Crystal record: AsFe2SbO6 (R3m)

AsFe2SbO6 was modelled from BiMn2SbO6 (R3; itself made from BiFeO3 by substitution) by replacing Bi by As, then replacing Mn by Fe.

We optimised the atoms and lattice with plane-wave PBE in VASP, keeping the symmetry. We then ran local-orbital LDA+U (GPAW; U = 4.0 eV on Fe 3d, U = 3.9 eV on Mn 3d) and PBEsol (Quantum ESPRESSO) on the result. For comparison we relaxed it with the machine-learned potential MACE-MPA-0.

Computing times, on virtual CPUs of a shared server
Method | k-points | One run
PBE (VASP) | 7×7×7 | not given
PBEsol (Quantum ESPRESSO) | 7×7×7 | 2.5 min on 8 CPUs
LDA+U (GPAW) | 7×7×7 | not given
MACE-MPA-0 | n/a | under 1 s on 1 CPU
One run is the wall time to compute the 10-atom cell from scratch, at fixed geometry with those k-points, plus any analysis of its bands, orbitals and charges, which differs between methods.

Bulk AsFe2SbO6 was computed with parallel spins. At its relaxed geometry under PBE, one antiparallel start ends about 305 meV per magnetic atom lower, so the moment, gap and stability given are not the ground state's.

The crystal is trigonal (R3m). Its primitive cell in extended XYZ format, in Å:
10
Lattice="2.8371 -1.638 -5.017 -2.8371 -1.638 -5.017 0 3.276 -5.017" pbc="T T T"
O 0 -1.767 -11.647
O 1.531 0.884 -11.647
O -1.531 0.884 -11.647
O -1.317 -0.76 -9.17
O 1.317 -0.76 -9.17
O 0 1.521 -9.17
Fe 0 0 -3.454
Fe 0 0 -10.81
Sb 0 0 -7.831
As 0 0 -0.551

Property | Method and value
Band gap (eV) | PBE gives 0.05, LDA+U gives 1.46, PBEsol gives 0.17
Formation energy (eV/atom) | PBE gives −1.141
Spin moment per atom (μB) | PBE gives 0.99, LDA+U gives 1.00, PBEsol gives 0.99
Volume per atom (Å³) | PBE gives 13.99, MACE-MPA-0 gives 14.06

The PBE gap is so narrow that the bands may be crossed or inverted. In Quantum ESPRESSO, PBE gives a band gap of 0.20 eV.

At 0 K, MACE-MPA-0 finds it unstable against strain.